Relaxed structures: RuNiGe2

Biaxial strain was applied to RuNiGe2 in the (010) plane. Positive strain is tensile. The atoms and the rest of the lattice relaxed, so that the only stress is the imposed one.

RuNiGe2 (P21), +0.5% biaxial strain in the (010) plane, relaxed in PBE:
{"group": "P2_1", "cell": {"a": 4.778, "b": 4.804, "c": 4.835, "beta": 90.14}, "sites": [["Ge", "2a", 0.1568, 0.6573, 0.5855], ["Ge", "2a", 0.3306, 0.3395, 0.095], ["Ni", "2a", 0.1347, 0.8666, 0.1125], ["Ru", "2a", 0.3541, 0.1366, 0.6274]]}

RuNiGe2 (P21), +1% biaxial strain in the (010) plane, relaxed in PBE:
{"group": "P2_1", "cell": {"a": 4.802, "b": 4.78, "c": 4.859, "beta": 90.14}, "sites": [["Ge", "2a", 0.1574, 0.1565, 0.5849], ["Ge", "2a", 0.3299, 0.8401, 0.0947], ["Ni", "2a", 0.1342, 0.3669, 0.1136], ["Ru", "2a", 0.3539, 0.6366, 0.6282]]}

RuNiGe2 (P21), +1.5% biaxial strain in the (010) plane, relaxed in PBE:
{"group": "P2_1", "cell": {"a": 4.826, "b": 4.757, "c": 4.883, "beta": 90.14}, "sites": [["Ge", "2a", 0.158, 0.1557, 0.5843], ["Ge", "2a", 0.3292, 0.8408, 0.0945], ["Ni", "2a", 0.1335, 0.3671, 0.1148], ["Ru", "2a", 0.354, 0.6365, 0.629]]}

RuNiGe2 (P21), +1.5% biaxial strain in the (010) plane, other dimensions held, relaxed in PBE:
{"group": "P2_1", "cell": {"a": 4.826, "b": 4.831, "c": 4.883, "beta": 90.14}, "sites": [["Ge", "2a", 0.1582, 0.657, 0.5828], ["Ge", "2a", 0.3306, 0.3382, 0.0937], ["Ni", "2a", 0.1303, 0.8713, 0.117], ["Ru", "2a", 0.3561, 0.1335, 0.6298]]}
